Relaxed structures: WMo3Se5Te3

In WMo3Se5Te3, one Te atom in 6 (site 2 of 3) was replaced by I or Bi. All runs used one cell of 24 atoms, in which the atoms and the lattice relaxed.

WMo3Se5Te3 (Pm), relaxed in r2SCAN+D3(BJ) (our DFT code):
{"group": "Pm", "cell": {"a": 5.861, "b": 3.388, "c": 13.463, "beta": 90.03}, "sites": [["Mo", "1a", 0.3277, 0, 0.2488], ["Mo", "1a", 0.6661, 0, 0.7418], ["Mo", "1b", 0.1668, 0.5, 0.7423], ["Se", "1a", 0.3319, 0, 0.6222], ["Se", "1a", 0.6663, 0, 0.1299], ["Se", "1b", 0.1668, 0.5, 0.3705], ["Se", "1b", 0.1679, 0.5, 0.1262], ["Se", "1b", 0.8339, 0.5, 0.6226], ["Te", "1a", 0.3336, 0, 0.8807], ["Te", "1a", 0.6662, 0, 0.3863], ["Te", "1b", 0.8329, 0.5, 0.8806], ["W", "1b", 0.84, 0.5, 0.2482]]}

WMo3Se5Te3 (Pm), relaxed in rVV10 (our DFT code):
{"group": "Pm", "cell": {"a": 5.962, "b": 3.447, "c": 13.577, "beta": 90.02}, "sites": [["Mo", "1a", 0.3274, 0, 0.2489], ["Mo", "1a", 0.6662, 0, 0.7417], ["Mo", "1b", 0.1671, 0.5, 0.7422], ["Se", "1a", 0.3319, 0, 0.6209], ["Se", "1a", 0.666, 0, 0.1287], ["Se", "1b", 0.1665, 0.5, 0.3718], ["Se", "1b", 0.1679, 0.5, 0.125], ["Se", "1b", 0.8343, 0.5, 0.6213], ["Te", "1a", 0.3337, 0, 0.8819], ["Te", "1a", 0.666, 0, 0.3876], ["Te", "1b", 0.833, 0.5, 0.8817], ["W", "1b", 0.8399, 0.5, 0.2482]]}

WMo3Se5Te3 (Pm), relaxed in vdW-DF2 (VASP):
{"group": "Pm", "cell": {"a": 6.138, "b": 3.549, "c": 14.15, "beta": 90.0}, "sites": [["Mo", "1a", 0.3268, 0, 0.2492], ["Mo", "1a", 0.6663, 0, 0.7419], ["Mo", "1b", 0.1669, 0.5, 0.7422], ["Se", "1a", 0.3323, 0, 0.6254], ["Se", "1a", 0.6669, 0, 0.1339], ["Se", "1b", 0.1659, 0.5, 0.3674], ["Se", "1b", 0.1674, 0.5, 0.1297], ["Se", "1b", 0.834, 0.5, 0.6258], ["Te", "1a", 0.3335, 0, 0.8766], ["Te", "1a", 0.6664, 0, 0.3828], ["Te", "1b", 0.833, 0.5, 0.8765], ["W", "1b", 0.8407, 0.5, 0.2487]]}

WMo3Se5Te3 (Pm), relaxed in HSE06+D3(BJ) (our DFT code):
{"group": "Pm", "cell": {"a": 5.728, "b": 3.313, "c": 12.863, "beta": 90.07}, "sites": [["Mo", "1a", 0.3284, 0, 0.2485], ["Mo", "1a", 0.6659, 0, 0.7416], ["Mo", "1b", 0.167, 0.5, 0.7423], ["Se", "1a", 0.331, 0, 0.6165], ["Se", "1a", 0.6651, 0, 0.1233], ["Se", "1b", 0.1676, 0.5, 0.3764], ["Se", "1b", 0.1687, 0.5, 0.1203], ["Se", "1b", 0.8343, 0.5, 0.617], ["Te", "1a", 0.334, 0, 0.887], ["Te", "1a", 0.6659, 0, 0.3925], ["Te", "1b", 0.8329, 0.5, 0.8867], ["W", "1b", 0.8392, 0.5, 0.2478]]}

I substituting for Te (site 2 of 3) in WMo3Se5Te3 (Pm), 1 in 6, relaxed in r2SCAN+D3(BJ) (our DFT code):
24
Lattice="-5.8574 3.3866 -0.0013 5.8574 3.3866 0.0013 -0.0032 -3.3866 -13.4541" pbc="T T T"
Se -0.984 -1.693 -11.768
Se -0.984 1.693 -11.768
Se -3.904 0 -11.717
Se 1.952 0 -11.714
W 0.936 -1.695 -10.122
Mo -1.919 0 -10.115
Mo 3.94 0 -10.115
W 0.936 1.695 -10.122
Se -0.977 1.694 -8.474
Se 4.88 1.693 -8.473
Te 1.955 0 -8.263
Te 1.956 3.387 -8.261
Se -1.947 0 -5.084
Se -4.895 1.68 -5.087
Se 0.962 1.707 -5.086
Se -1.932 3.387 -5.089
Mo -0.978 1.696 -3.47
Mo -3.906 3.387 -3.48
Mo 1.948 3.387 -3.478
Mo -0.978 5.077 -3.47
Te 0.979 1.689 -1.595
Te -1.962 3.387 -1.599
Te 0.979 5.084 -1.595
I 3.907 3.387 -1.501

I substituting for Te (site 2 of 3) in WMo3Se5Te3 (Pm), 1 in 6, relaxed in rVV10 (our DFT code):
24
Lattice="-5.9581 3.445 -0.0008 5.9581 3.445 0.0008 -0.002 -3.445 -13.5867" pbc="T T T"
Se -1 -1.721 -11.897
Se -1 1.721 -11.897
Se -3.969 0 -11.845
Se 1.988 0 -11.842
W 0.952 -1.724 -10.22
Mo -1.95 0 -10.211
Mo 4.01 0 -10.212
W 0.952 1.724 -10.22
Se -0.992 1.723 -8.539
Se 4.966 1.722 -8.538
Te 1.991 0 -8.328
Te 1.991 3.445 -8.325
Se -1.98 0 -5.155
Se -4.982 1.708 -5.153
Se 0.976 1.737 -5.152
Se -1.965 3.445 -5.156
Mo -0.998 1.722 -3.507
Mo -3.974 3.445 -3.518
Mo 1.986 3.445 -3.518
Mo -0.998 5.168 -3.507
Te 0.996 1.719 -1.6
Te -1.996 3.445 -1.602
Te 0.996 5.17 -1.6
I 3.977 3.445 -1.498

I substituting for Te (site 2 of 3) in WMo3Se5Te3 (Pm), 1 in 6, relaxed in vdW-DF2 (VASP):
24
Lattice="-6.1524 3.5563 0.0023 6.1524 3.5563 -0.0023 0.0051 -3.5563 -14.1565" pbc="T T T"
Se -1.019 -1.777 -12.323
Se -4.093 0 -12.261
Se 2.058 0 -12.263
Se -1.019 1.777 -12.323
W 0.989 -1.779 -10.64
Mo -1.998 0 -10.631
Mo 4.155 0 -10.636
W 0.989 1.779 -10.64
Se -1.009 1.779 -8.96
Se 5.143 1.778 -8.962
Te 2.064 0 -8.747
Te 2.065 3.556 -8.745
Se -2.052 0 -5.267
Se -5.146 1.768 -5.312
Se 1.006 1.788 -5.314
Se -2.041 3.556 -5.317
Mo -1.015 1.812 -3.66
Mo -4.106 3.556 -3.662
Mo 2.009 3.556 -3.672
Mo -1.015 5.301 -3.66
Te 1.026 1.777 -1.759
Te -2.062 3.556 -1.753
Te 1.026 5.336 -1.759
I 4.105 3.556 -1.613

I substituting for Te (site 2 of 3) in WMo3Se5Te3 (Pm), 1 in 6, relaxed in r2SCAN+rVV10 (our DFT code):
24
Lattice="-5.8655 3.3911 -0.0007 5.8655 3.3911 0.0007 -0.0018 -3.3911 -13.5266" pbc="T T T"
Se -0.984 -1.695 -11.827
Se -3.908 0 -11.774
Se 1.956 0 -11.772
Se -0.984 1.695 -11.827
W 0.938 -1.697 -10.179
Mo -1.92 0 -10.171
Mo 3.947 0 -10.172
W 0.938 1.697 -10.179
Se -0.977 1.696 -8.529
Se 4.889 1.695 -8.528
Te 1.959 0 -8.318
Te 1.959 3.391 -8.316
Se -1.951 0 -5.099
Se -4.902 1.683 -5.106
Se 0.964 1.708 -5.105
Se -1.936 3.391 -5.106
Mo -0.976 1.701 -3.486
Mo -3.914 3.391 -3.496
Mo 1.945 3.391 -3.494
Mo -0.976 5.082 -3.486
Te 0.98 1.691 -1.609
Te -1.965 3.391 -1.615
Te 0.98 5.091 -1.609
I 3.913 3.391 -1.518

I substituting for Te (site 2 of 3) in WMo3Se5Te3 (Pm), 1 in 6, relaxed in HSE06+D3(BJ) (our DFT code) (doubtful: the k-mesh, or the interpolation on it, may be too coarse):
24
Lattice="-5.7204 3.3109 -0.003 5.7204 3.3109 0.003 -0.007 -3.3109 -12.8962" pbc="T T T"
Se -0.971 -1.656 -11.35
Se -0.971 1.656 -11.35
Se -3.817 0 -11.314
Se 1.906 0 -11.31
W 0.913 -1.655 -9.706
Mo -1.887 0 -9.702
Mo 3.834 0 -9.696
W 0.913 1.655 -9.706
Se -0.966 1.655 -8.051
Se 4.755 1.656 -8.048
Te 1.904 0 -7.842
Te 1.906 3.311 -7.841
Se -1.893 3.311 -4.975
Se -1.883 0 -4.932
Se -4.782 1.649 -4.938
Se 0.938 1.662 -4.935
Mo -0.963 1.7 -3.323
Mo -3.79 3.311 -3.334
Mo 1.908 3.311 -3.337
Mo -0.963 4.922 -3.323
Te 0.961 1.654 -1.455
Te 0.961 4.968 -1.455
Te -1.923 3.311 -1.415
I 3.826 3.311 -1.414

Bi substituting for Te (site 2 of 3) in WMo3Se5Te3 (Pm), 1 in 6, relaxed in r2SCAN+D3(BJ) (our DFT code):
24
Lattice="-5.8474 3.3848 -0.0055 5.8474 3.3848 0.0055 -0.0127 -3.3848 -13.5063" pbc="T T T"
Se -0.991 -1.688 -11.775
Se -0.991 1.688 -11.775
Se -3.907 0 -11.733
Se 1.937 0 -11.723
W 0.927 -1.693 -10.128
Mo -1.93 0 -10.123
Mo 3.919 0 -10.122
W 0.927 1.693 -10.128
Se -0.988 1.694 -8.485
Se 4.859 1.691 -8.48
Te 1.941 0 -8.268
Te 1.938 3.385 -8.265
Se -1.94 0 -5.16
Se -4.88 1.687 -5.126
Se 0.968 1.697 -5.121
Se -1.937 3.385 -5.136
Mo -1.001 1.669 -3.536
Mo -3.889 3.385 -3.529
Mo 1.991 3.385 -3.543
Mo -1.001 5.101 -3.536
Te 0.976 1.692 -1.667
Te -1.954 3.385 -1.656
Te 0.976 5.078 -1.667
Bi 3.896 3.385 -1.392

Bi substituting for Te (site 2 of 3) in WMo3Se5Te3 (Pm), 1 in 6, relaxed in rVV10 (our DFT code):
24
Lattice="-5.9487 3.4434 -0.0051 5.9487 3.4434 0.0051 -0.0118 -3.4434 -13.6394" pbc="T T T"
Se -1.008 -1.717 -11.907
Se -3.973 0 -11.865
Se 1.971 0 -11.855
Se -1.008 1.717 -11.907
W 0.943 -1.723 -10.23
Mo -1.962 0 -10.223
Mo 3.989 0 -10.223
W 0.943 1.723 -10.23
Se -1.004 1.723 -8.555
Se 4.945 1.72 -8.55
Te 1.975 0 -8.337
Te 1.973 3.443 -8.333
Se -1.973 0 -5.226
Se -4.964 1.717 -5.19
Se 0.984 1.726 -5.185
Se -1.97 3.443 -5.199
Mo -1.017 1.696 -3.572
Mo -3.958 3.443 -3.562
Mo 2.025 3.443 -3.578
Mo -1.017 5.191 -3.572
Te 0.993 1.721 -1.668
Te -1.987 3.443 -1.658
Te 0.993 5.166 -1.668
Bi 3.964 3.443 -1.382

Bi substituting for Te (site 2 of 3) in WMo3Se5Te3 (Pm), 1 in 6, relaxed in vdW-DF2 (VASP):
24
Lattice="-6.1246 3.5505 -0.0061 6.1246 3.5505 0.0061 -0.0139 -3.5505 -14.2101" pbc="T T T"
Se -1.034 -1.772 -12.336
Se -4.095 0 -12.284
Se 2.027 0 -12.275
Se -1.034 1.772 -12.336
W 0.966 -1.777 -10.649
Mo -2.014 0 -10.644
Mo 4.112 0 -10.641
W 0.966 1.777 -10.649
Se -1.03 1.776 -8.972
Se 5.094 1.775 -8.966
Te 2.03 0 -8.751
Te 2.029 3.551 -8.748
Se -2.034 0 -5.373
Se -2.035 3.551 -5.363
Se -5.111 1.772 -5.346
Se 1.014 1.778 -5.34
Mo -1.054 1.757 -3.722
Mo -4.067 3.551 -3.711
Mo 2.084 3.551 -3.731
Mo -1.054 5.344 -3.722
Te 1.02 1.774 -1.816
Te -2.048 3.551 -1.797
Te 1.02 5.327 -1.816
Bi 4.079 3.551 -1.532

Bi substituting for Te (site 2 of 3) in WMo3Se5Te3 (Pm), 1 in 6, relaxed in r2SCAN+rVV10 (our DFT code):
24
Lattice="-5.8557 3.3883 -0.0049 5.8557 3.3883 0.0049 -0.0112 -3.3883 -13.5834" pbc="T T T"
Se -0.991 -1.69 -11.835
Se -3.912 0 -11.791
Se 1.94 0 -11.782
Se -0.991 1.69 -11.835
W 0.929 -1.696 -10.186
Mo -1.931 0 -10.18
Mo 3.926 0 -10.181
W 0.929 1.696 -10.186
Se -0.988 1.695 -8.542
Se 4.868 1.693 -8.537
Te 1.945 0 -8.325
Te 1.943 3.388 -8.322
Se -1.943 0 -5.181
Se -1.94 3.388 -5.154
Se -4.885 1.69 -5.147
Se 0.97 1.699 -5.143
Mo -0.999 1.668 -3.556
Mo 1.992 3.388 -3.562
Mo -0.999 5.109 -3.556
Mo -3.897 3.388 -3.547
Te 0.978 1.694 -1.683
Te -1.956 3.388 -1.676
Te 0.978 5.083 -1.683
Bi 3.902 3.388 -1.408

Bi substituting for Te (site 2 of 3) in WMo3Se5Te3 (Pm), 1 in 6, relaxed in HSE06+D3(BJ) (our DFT code):
24
Lattice="-5.7124 3.3036 -0.0058 5.7124 3.3036 0.0058 -0.0136 -3.3036 -12.9577" pbc="T T T"
Se -0.972 -1.644 -11.373
Se -0.972 1.644 -11.373
Se -3.813 0 -11.347
Se 1.892 0 -11.333
W 0.908 -1.654 -9.728
Mo -1.892 0 -9.72
Mo 3.823 0 -9.722
W 0.908 1.654 -9.728
Se 4.742 1.65 -8.07
Se -0.97 1.654 -8.076
Te 1.898 0 -7.864
Te 1.895 3.304 -7.86
Se -1.891 0 -5.018
Se -4.771 1.645 -4.982
Se 0.942 1.658 -4.976
Se -1.887 3.304 -4.989
Mo -0.974 1.627 -3.387
Mo -3.802 3.304 -3.383
Mo 1.941 3.304 -3.394
Mo -0.974 4.981 -3.387
Te 0.954 1.652 -1.514
Te -1.908 3.304 -1.51
Te 0.954 4.955 -1.514
Bi 3.805 3.304 -1.245
